Relaxed structures from a DFT study of ZnO (P63mc) with Ca on 6.25% of the Zn sites (2.6×10²¹ cm⁻³); periodic array of neutral dopants, at the undoped r2SCAN lattice

They can include metastable forms, forms that only their symmetry keeps from distorting, and reference structures, such as a clean host or a free molecule. Many lattices were held, and may come from another functional.

A doped cell (CaZn15O16), relaxed in r2SCAN on the undoped crystal's lattice:
{"group": "P3m1", "cell": {"a": 6.471, "c": 10.423}, "sites": [["Ca", "1c", "2/3", "1/3", 0.0049], ["O", "1b", "1/3", "2/3", 0.4341], ["O", "1b", "1/3", "2/3", 0.9428], ["O", "1c", "2/3", "1/3", 0.2155], ["O", "1c", "2/3", "1/3", 0.6898], ["O", "3d", 0.1655, 0.331, 0.1883], ["O", "3d", 0.1693, 0.3385, 0.6872], ["O", "3d", 0.3098, 0.1549, 0.9301], ["O", "3d", 0.3304, 0.1652, 0.4443], ["Zn", "1b", "1/3", "2/3", 0.2449], ["Zn", "1b", "1/3", "2/3", 0.7526], ["Zn", "1c", "2/3", "1/3", 0.4987], ["Zn", "3d", 0.1646, 0.3292, 0.9976], ["Zn", "3d", 0.1691, 0.3382, 0.4997], ["Zn", "3d", 0.3272, 0.1636, 0.2566], ["Zn", "3d", 0.3291, 0.1646, 0.7435]]}
